Relaxed structures: Ti3MoC4

In Ti3MoC4, every Ti atom was replaced by Zr, Hf or Ta. Each began in the structure of Ti3MoC4, and the atoms and the lattice relaxed within its symmetry.

Ti3MoC4 (I4/mmm), relaxed in PBEsol:
{"group": "I4/mmm", "cell": {"a": 4.288, "c": 8.604}, "sites": [["C", "4c", 0, 0.5, 0], ["C", "4e", 0, 0, 0.2469], ["Mo", "2b", 0, 0, 0.5], ["Ti", "2a", 0, 0, 0], ["Ti", "4d", 0, 0.5, 0.25]]}

Ti3MoC4 (I4/mmm), relaxed in r2SCAN+SOC:
{"group": "I4/mmm", "cell": {"a": 4.318, "c": 8.675}, "sites": [["C", "4c", 0, 0.5, 0], ["C", "4e", 0, 0, 0.2468], ["Mo", "2b", 0, 0, 0.5], ["Ti", "2a", 0, 0, 0], ["Ti", "4d", 0, 0.5, 0.25]]}

Ti3MoC4 (I4/mmm), relaxed in HSE06:
{"group": "I4/mmm", "cell": {"a": 4.292, "c": 8.614}, "sites": [["C", "4c", 0, 0.5, 0], ["C", "4e", 0, 0, 0.2468], ["Mo", "2b", 0, 0, 0.5], ["Ti", "2a", 0, 0, 0], ["Ti", "4d", 0, 0.5, 0.25]]}

Ti3MoC4 (I4/mmm), relaxed in HISS:
{"group": "I4/mmm", "cell": {"a": 4.275, "c": 8.588}, "sites": [["C", "4c", 0, 0.5, 0], ["C", "4e", 0, 0, 0.2467], ["Mo", "2b", 0, 0, 0.5], ["Ti", "2a", 0, 0, 0], ["Ti", "4d", 0, 0.5, 0.25]]}

Zr3MoC4 (I4/mmm), relaxed in PBEsol:
{"group": "I4/mmm", "cell": {"a": 4.572, "c": 9.149}, "sites": [["C", "4c", 0, 0.5, 0], ["C", "4e", 0, 0, 0.2525], ["Mo", "2b", 0, 0, 0.5], ["Zr", "2a", 0, 0, 0], ["Zr", "4d", 0, 0.5, 0.25]]}

Zr3MoC4 (I4/mmm), relaxed in r2SCAN+SOC:
{"group": "I4/mmm", "cell": {"a": 4.609, "c": 9.233}, "sites": [["C", "4c", 0, 0.5, 0], ["C", "4e", 0, 0, 0.2519], ["Mo", "2b", 0, 0, 0.5], ["Zr", "2a", 0, 0, 0], ["Zr", "4d", 0, 0.5, 0.25]]}

Zr3MoC4 (I4/mmm), relaxed in HSE06:
{"group": "I4/mmm", "cell": {"a": 4.586, "c": 9.161}, "sites": [["C", "4c", 0, 0.5, 0], ["C", "4e", 0, 0, 0.2528], ["Mo", "2b", 0, 0, 0.5], ["Zr", "2a", 0, 0, 0], ["Zr", "4d", 0, 0.5, 0.25]]}

Zr3MoC4 (I4/mmm), relaxed in HISS:
{"group": "I4/mmm", "cell": {"a": 4.577, "c": 9.144}, "sites": [["C", "4c", 0, 0.5, 0], ["C", "4e", 0, 0, 0.2531], ["Mo", "2b", 0, 0, 0.5], ["Zr", "2a", 0, 0, 0], ["Zr", "4d", 0, 0.5, 0.25]]}

Hf3MoC4 (I4/mmm), relaxed in PBEsol:
{"group": "I4/mmm", "cell": {"a": 4.524, "c": 9.074}, "sites": [["C", "4c", 0, 0.5, 0], ["C", "4e", 0, 0, 0.2502], ["Hf", "2a", 0, 0, 0], ["Hf", "4d", 0, 0.5, 0.25], ["Mo", "2b", 0, 0, 0.5]]}

Hf3MoC4 (I4/mmm), relaxed in r2SCAN+SOC:
{"group": "I4/mmm", "cell": {"a": 4.551, "c": 9.143}, "sites": [["C", "4c", 0, 0.5, 0], ["C", "4e", 0, 0, 0.2493], ["Hf", "2a", 0, 0, 0], ["Hf", "4d", 0, 0.5, 0.25], ["Mo", "2b", 0, 0, 0.5]]}

Hf3MoC4 (I4/mmm), relaxed in HSE06:
{"group": "I4/mmm", "cell": {"a": 4.548, "c": 9.105}, "sites": [["C", "4c", 0, 0.5, 0], ["C", "4e", 0, 0, 0.2509], ["Hf", "2a", 0, 0, 0], ["Hf", "4d", 0, 0.5, 0.25], ["Mo", "2b", 0, 0, 0.5]]}

Hf3MoC4 (I4/mmm), relaxed in HISS:
{"group": "I4/mmm", "cell": {"a": 4.535, "c": 9.083}, "sites": [["C", "4c", 0, 0.5, 0], ["C", "4e", 0, 0, 0.251], ["Hf", "2a", 0, 0, 0], ["Hf", "4d", 0, 0.5, 0.25], ["Mo", "2b", 0, 0, 0.5]]}

Ta3MoC4 (I4/mmm), relaxed in PBEsol:
{"group": "I4/mmm", "cell": {"a": 4.418, "c": 8.815}, "sites": [["C", "4c", 0, 0.5, 0], ["C", "4e", 0, 0, 0.2485], ["Mo", "2b", 0, 0, 0.5], ["Ta", "2a", 0, 0, 0], ["Ta", "4d", 0, 0.5, 0.25]]}

Ta3MoC4 (I4/mmm), relaxed in r2SCAN+SOC:
{"group": "I4/mmm", "cell": {"a": 4.441, "c": 8.862}, "sites": [["C", "4c", 0, 0.5, 0], ["C", "4e", 0, 0, 0.2472], ["Mo", "2b", 0, 0, 0.5], ["Ta", "2a", 0, 0, 0], ["Ta", "4d", 0, 0.5, 0.25]]}

Ta3MoC4 (I4/mmm), relaxed in HSE06:
{"group": "I4/mmm", "cell": {"a": 4.424, "c": 8.831}, "sites": [["C", "4c", 0, 0.5, 0], ["C", "4e", 0, 0, 0.2472], ["Mo", "2b", 0, 0, 0.5], ["Ta", "2a", 0, 0, 0], ["Ta", "4d", 0, 0.5, 0.25]]}

Ta3MoC4 (I4/mmm), relaxed in HISS:
{"group": "I4/mmm", "cell": {"a": 4.409, "c": 8.803}, "sites": [["C", "4c", 0, 0.5, 0], ["C", "4e", 0, 0, 0.2465], ["Mo", "2b", 0, 0, 0.5], ["Ta", "2a", 0, 0, 0], ["Ta", "4d", 0, 0.5, 0.25]]}

Zr3MoC4 (I4/mmm), held on the lattice of Ti3MoC4, relaxed in r2SCAN:
{"group": "I4/mmm", "cell": {"a": 4.318, "c": 8.676}, "sites": [["C", "4c", 0, 0.5, 0], ["C", "4e", 0, 0, 0.2526], ["Mo", "2b", 0, 0, 0.5], ["Zr", "2a", 0, 0, 0], ["Zr", "4d", 0, 0.5, 0.25]]}

Zr3MoC4 (I4/mmm), held on the lattice of Ti3MoC4, relaxed in PBEsol:
{"group": "I4/mmm", "cell": {"a": 4.288, "c": 8.604}, "sites": [["C", "4c", 0, 0.5, 0], ["C", "4e", 0, 0, 0.2529], ["Mo", "2b", 0, 0, 0.5], ["Zr", "2a", 0, 0, 0], ["Zr", "4d", 0, 0.5, 0.25]]}

Zr3MoC4 (I4/mmm), held on the lattice of Ti3MoC4, relaxed in r2SCAN+SOC:
{"group": "I4/mmm", "cell": {"a": 4.318, "c": 8.675}, "sites": [["C", "4c", 0, 0.5, 0], ["C", "4e", 0, 0, 0.2526], ["Mo", "2b", 0, 0, 0.5], ["Zr", "2a", 0, 0, 0], ["Zr", "4d", 0, 0.5, 0.25]]}

Zr3MoC4 (I4/mmm), held on the lattice of Ti3MoC4, relaxed in HSE06:
{"group": "I4/mmm", "cell": {"a": 4.292, "c": 8.615}, "sites": [["C", "4c", 0, 0.5, 0], ["C", "4e", 0, 0, 0.2532], ["Mo", "2b", 0, 0, 0.5], ["Zr", "2a", 0, 0, 0], ["Zr", "4d", 0, 0.5, 0.25]]}

Zr3MoC4 (I4/mmm), held on the lattice of Ti3MoC4, relaxed in HISS:
{"group": "I4/mmm", "cell": {"a": 4.275, "c": 8.588}, "sites": [["C", "4c", 0, 0.5, 0], ["C", "4e", 0, 0, 0.2535], ["Mo", "2b", 0, 0, 0.5], ["Zr", "2a", 0, 0, 0], ["Zr", "4d", 0, 0.5, 0.25]]}
